Crystal record: LiLa2ZnTl2 (P-6m2)

LiLa2ZnTl2 was built from LiGd2ZnIn2 (P-6m2; itself made from GdZnIn by substitution) by replacing Gd by La, then replacing In by Tl.

VASP relaxed the cell in PBE, with PBE PAW potentials (Li_sv, Zn, La, Tl_d), a 520 eV cutoff, Gaussian smearing of 0.1 eV. A copy was also relaxed with the machine-learned potential MACE-MPA-0.

Computing times, on virtual CPUs of a shared server
Method | k-points | One run
PBE (VASP) | 9×9×5 | 3.1 min on 1 CPU
MACE-MPA-0 | n/a | under 1 s on 1 CPU
One run is the wall time to compute the 6-atom cell from scratch, at fixed geometry with those k-points, plus any analysis of its bands, orbitals and charges, which differs between methods.

A machine-learned potential finds that this structure, once disturbed, distorts and gains at least 23 meV per atom. The density of states is a broadened average over interpolated bands, and can be 20% or more from the value at the Fermi level itself.

Formation energy (eV/atom): PBE gives −0.322, MACE-MPA-0 gives −0.352
Volume per atom (Å³): PBE gives 26.78, MACE-MPA-0 gives 26.10
Bulk modulus (GPa): MACE-MPA-0 gives 37
Density of states at E_F (states/eV per atom): PBE gives 1.13

It has no band gap in PBE, and the states at the Fermi level are mainly La d and Tl p. PBE in the program GPAW has no result, as it didn't converge within the allowed steps.

At 0 K, MACE-MPA-0 finds it unstable, with imaginary vibration at the zone centre (down to 48i cm⁻¹).

The crystal is hexagonal, P-6m2 (No. 187), with a = 4.954 Å, c = 7.562 Å. Its sites are Li 1c (1/3, 2/3, 0); Zn 1b (0, 0, 1/2); Tl 1a (0, 0, 0), 1d (1/3, 2/3, 1/2); La 2i (2/3, 1/3, 0.250).